Relaxed structures: Al4PAs3

One point defect at a time was put into Al4PAs3: Al-on-P antisite (site 2 of 2); P-on-As antisite (site 2 of 4); As vacancy (site 4 of 4). The perfect cell has 32 atoms. Its lattice was held, and the atoms relaxed.

Al4PAs3 (Cm), relaxed in PBE (VASP):
{"group": "Cm", "cell": {"a": 13.899, "b": 8.025, "c": 6.948, "beta": 109.48}, "sites": [["Al", "2a", 0.2429, 0, 0.5056], ["Al", "2a", 0.2451, 0.5, 0.4954], ["Al", "2a", 0.4907, 0.5, 0.9918], ["Al", "2a", 0.4973, 0, 0.0085], ["Al", "4b", 0.2417, 0.2554, 0.005], ["Al", "4b", 0.4916, 0.256, 0.5046], ["As", "2a", 0.1795, 0, 0.1263], ["As", "2a", 0.4316, 0, 0.6299], ["As", "4b", 0.1803, 0.2525, 0.6276], ["As", "4b", 0.4303, 0.2517, 0.1273], ["P", "2a", 0.1812, 0.5, 0.129], ["P", "2a", 0.4291, 0.5, 0.6248]]}

A neutral Al-on-P antisite (site 2 of 2) in Al4PAs3 (Cm), 32-atom cell, spin-polarized, relaxed in PBE (VASP):
32
Lattice="-1.2105 -4.0111 6.8441 5.4427 2.0053 6.8423 -7.8598 6.0221 6.8437" pbc="T T T"
As -3.006 2.032 3.001
Al -0.569 1.967 3.407
P -0.028 -0.021 4.634
Al -4.265 2.088 5.12
Al 3.072 1.94 6.331
As -3.6 0.064 6.36
P -3.61 4.01 6.363
Al -1.16 0.009 6.747
As -0.552 -1.966 8.105
As -0.611 2.021 8.076
As -7.199 3.997 8.08
Al -4.767 3.998 8.445
Al -4.806 0.001 8.506
Al 1.798 2.039 8.573
As 2.469 -0.008 9.788
As -4.199 2.015 9.793
As -4.205 5.985 9.771
Al -1.785 2.06 10.247
Al -8.411 4.04 10.236
Al -1.783 5.973 10.251
As -1.217 0.012 11.503
As -7.802 1.998 11.491
P -1.175 4.02 11.504
Al 1.208 0.082 11.912
Al -5.54 5.93 11.851
Al -5.387 1.943 11.951
As -4.81 3.983 13.187
Al -2.462 0.011 13.631
Al -2.372 4.021 13.582
Al -8.939 2.033 13.67
As -1.805 2.011 14.919
Al -5.987 4.004 15.347

A neutral P-on-As antisite (site 2 of 4) in Al4PAs3 (Cm), 32-atom cell, relaxed in PBE (VASP):
32
Lattice="-1.2105 -4.0111 6.8441 5.4427 2.0053 6.8423 -7.8598 6.0221 6.8437" pbc="T T T"
As -2.984 1.996 2.956
P 0.035 0.009 4.662
Al 2.398 0.043 5.1
As -3.585 0.003 6.356
P 3.047 2.004 6.364
P -3.618 4.005 6.358
Al -1.142 -0.046 6.777
P -0.59 -2.012 8.072
As -0.577 1.997 8.064
As -7.231 4.041 8.066
Al -4.793 -0.005 8.505
Al 1.864 2.012 8.455
Al -4.79 4.021 8.459
As 2.447 0.002 9.789
As -4.192 2.018 9.797
As -4.222 6.022 9.797
Al -1.747 -2.049 10.195
Al -1.751 2.05 10.247
Al -8.408 4.055 10.245
Al -1.784 5.989 10.248
As -1.184 -0.015 11.497
As -7.843 2.012 11.526
P -1.173 4.025 11.507
Al 1.199 4.051 11.942
Al 1.244 -0.042 11.96
Al -5.409 1.97 11.959
As -4.824 4.026 13.203
Al -2.461 -0.015 13.616
Al -2.377 4.026 13.597
Al 4.206 -1.955 13.658
As -1.799 1.999 14.913
Al -6.07 4.013 15.338

A neutral As vacancy (site 4 of 4) in Al4PAs3 (Cm), 32-atom cell, spin-polarized, relaxed in PBE (VASP):
31
Lattice="-1.2105 -4.0111 6.8441 5.4427 2.0053 6.8423 -7.8598 6.0221 6.8437" pbc="T T T"
Al -0.636 1.968 3.369
P 0.044 0.051 4.689
P -3.627 3.981 6.343
P 3.052 1.981 6.352
Al -1.234 -0.012 6.748
As -0.543 -1.943 8.12
As -0.591 1.981 8.057
Al 1.871 1.695 8.43
Al -4.756 4.093 8.472
Al 1.852 -1.442 8.838
As 2.385 3.833 9.747
As -4.226 2.009 9.785
As -4.239 6.194 9.756
Al -1.783 2.038 10.234
Al -1.823 5.974 10.224
Al -8.085 4.08 10.316
As -1.197 -0.026 11.483
P -1.211 4.023 11.499
Al 1.292 -0.223 11.703
Al 1.165 4.011 11.912
Al -5.388 6.044 11.944
Al -5.384 2.012 12.023
As 1.8 1.892 13.059
As -4.876 4.08 13.363
Al -2.451 -0.015 13.617
Al -2.417 4.004 13.584
Al 4.197 -1.938 13.666
As -1.801 1.994 14.91
As -1.786 6.042 14.881
Al 0.652 1.901 15.289
As -2.404 3.992 18.379
